Crystal record: SiPI (P3m1)

SiPI was built from SiAsI (P3m1; itself made from PtTe2 by substitution) by replacing As by P.

How was it computed?
We optimised the atoms and lattice with plane-wave rev-vdW-DF2 in VASP, keeping the symmetry.

Computing times, on virtual CPUs of a shared server
Method | k-points | One run
rev-vdW-DF2 (VASP) | 11×11×5 | 38 s on 1 CPU
One run is the wall time to compute the 3-atom cell from scratch, at fixed geometry with those k-points, plus any analysis of its bands, orbitals and charges, which differs between methods.

A machine-learned potential finds that this structure, once disturbed, distorts and gains at least 149 meV per atom. The density of states is a broadened average over interpolated bands, and can be 20% or more from the value at the Fermi level itself. The formation energy's elemental references include the I2 molecule and orthorhombic P. The Fermi velocity is from interpolated bands, which at times puts it 10 to 20% too low.

Where are the atoms?
The crystal is trigonal (P3m1). Its primitive cell in extended XYZ format, in Å:
3
Lattice="3.6109 0 0 -1.8054 3.1271 0 0 0 6.3756" pbc="T T T"
Si 0 2.085 6.004
P 0 0 4.98
I 1.805 1.042 1.768

What does the calculation predict?
Property | rev-vdW-DF2
Formation energy (eV/atom) | −0.085
Volume per atom (Å³) | 24.00
Density of states at E_F (states/eV per atom) | 0.31
Mean Fermi velocity (10⁵ m/s) | 3.5

It has no band gap in rev-vdW-DF2, and the states at the Fermi level are mainly I p.